Relaxed structures: Y2OBr2

Sheets with different numbers of (100) layers were taken from layered Y2OBr2, stacked as in the bulk. Indices refer to the conventional cell of the ordered crystal (C2/m). Each sheet stands free in vacuum, and its atoms and in-plane lattice relaxed.

Y2OBr2 (C2/m), relaxed in rVV10:
{"group": "C2/m", "cell": {"a": 19.815, "b": 3.908, "c": 6.697, "beta": 96.41}, "sites": [["Br", "4i", 0.0762, 0.5, 0.1966], ["Br", "4i", 0.0828, 0, 0.6933], ["O", "4i", 0.2074, 0, 0.0751], ["Y", "4i", 0.1748, 0, 0.3825], ["Y", "4i", 0.1787, 0.5, 0.9045]]}

A sheet of Y2OBr2 (C2/m), 1 layer, relaxed in r2SCAN+D3(BJ):
10
Lattice="6.6368 0 0 0 3.889 0 0 0 19.8436" pbc="T T F"
Br 1.13 1.945 6.541
Br 4.422 0 6.659
Y 2.146 0 8.441
Y 5.595 1.945 8.536
O 0.031 0 9.088
O 5.507 1.945 10.755
Y 6.58 0 11.308
Y 3.392 1.945 11.403
Br 1.116 1.945 13.185
Br 4.409 0 13.302

A sheet of Y2OBr2 (C2/m), 1 layer, relaxed in rVV10:
10
Lattice="6.6952 0 0 0 3.9044 0 0 0 19.8436" pbc="T T F"
Br 1.14 1.952 6.49
Br 4.459 0 6.627
Y 2.173 0 8.438
Y 5.659 1.952 8.518
O 0.044 0 9.084
O 5.542 1.952 10.759
Y 6.623 0 11.326
Y 3.414 1.952 11.406
Br 1.128 1.952 13.216
Br 4.447 0 13.353

A sheet of Y2OBr2 (C2/m), 2 layers, relaxed in r2SCAN+D3(BJ):
20
Lattice="6.6366 0 0 0 3.8886 0 0 0 29.6893" pbc="T T F"
Br 1.126 1.944 6.534
Br 4.417 0 6.652
Y 2.142 0 8.434
Y 5.593 1.944 8.528
O 0.027 0 9.08
O 5.503 1.944 10.747
Y 6.574 0 11.3
Y 3.388 1.944 11.392
Br 1.114 1.944 13.173
Br 4.402 0 13.286
Br 0.038 0 16.403
Br 3.326 1.944 16.517
Y 1.052 1.944 18.297
Y 4.502 0 18.389
O 5.573 1.944 18.942
O 4.412 0 20.609
Y 5.483 1.944 21.161
Y 2.297 0 21.255
Br 0.022 0 23.037
Br 3.314 1.944 23.156

A sheet of Y2OBr2 (C2/m), 2 layers, relaxed in rVV10:
20
Lattice="6.6958 0 0 0 3.9066 0 0 0 29.6893" pbc="T T F"
Br 1.137 1.953 6.493
Br 4.456 0 6.629
Y 2.169 0 8.439
Y 5.656 1.953 8.519
O 0.04 0 9.084
O 5.54 1.953 10.76
Y 6.62 0 11.326
Y 3.41 1.953 11.403
Br 1.126 1.953 13.215
Br 4.438 0 13.344
Br 0.041 0 16.345
Br 3.353 1.953 16.474
Y 1.069 1.953 18.286
Y 4.555 0 18.363
O 5.635 1.953 18.929
O 4.44 0 20.605
Y 5.519 1.953 21.17
Y 2.31 0 21.25
Br 0.023 0 23.061
Br 3.342 1.953 23.196
